Relaxed structures: Bi3Sb

The amount of Ge in strained Bi3Sb was varied, by putting it in place of one Sb atom in cells of 28 and 16 atoms. In each cell the atoms and the lattice normal to the strained plane relaxed.

Bi3Sb (R3m), under +1.5% of biaxial strain in the (0001) plane, relaxed in PBEsol (VASP):
{"group": "R3m", "cell": {"a": 4.546, "c": 22.612}, "sites": [["Bi", "3a", 0, 0, 0.1205], ["Bi", "3a", 0, 0, 0.3822], ["Bi", "3a", 0, 0, 0.6156], ["Sb", "3a", 0, 0, 0.8817]]}

Ge substituting for Sb in Bi3Sb (R3m), under +1.5% of biaxial strain in the (0001) plane, 14.3% Ge, relaxed in PBEsol (VASP):
{"group": "R3", "cell": {"a": 12.028, "c": 22.56}, "sites": [["Bi", "3a", 0, 0, 0.384], ["Bi", "3a", 0, 0, 0.6173], ["Bi", "3a", 0, 0, 0.8783], ["Bi", "9b", 0.0436, 0.8043, 0.2859], ["Bi", "9b", 0.0436, 0.8202, 0.0541], ["Bi", "9b", 0.0493, 0.8103, 0.5455], ["Bi", "9b", 0.138, 0.4279, 0.6162], ["Bi", "9b", 0.1428, 0.4277, 0.3842], ["Bi", "9b", 0.1469, 0.4373, 0.8785], ["Ge", "3a", 0, 0, 0.1212], ["Sb", "9b", 0.0495, 0.8092, 0.7845], ["Sb", "9b", 0.1435, 0.4265, 0.1175]]}

Ge substituting for Sb in Bi3Sb (R3m), under +1.5% of biaxial strain in the (0001) plane, 25% Ge, relaxed in PBEsol (VASP):
{"group": "R3m", "cell": {"a": 9.092, "c": 22.361}, "sites": [["Bi", "3a", 0, 0, 0.1226], ["Bi", "3a", 0, 0, 0.3786], ["Bi", "3a", 0, 0, 0.6171], ["Bi", "9b", 0.0004, 0.5002, 0.3832], ["Bi", "9b", 0.0035, 0.5018, 0.1221], ["Bi", "9b", 0.0203, 0.5101, 0.6129], ["Ge", "3a", 0, 0, 0.8773], ["Sb", "9b", 0.0016, 0.5008, 0.8832]]}
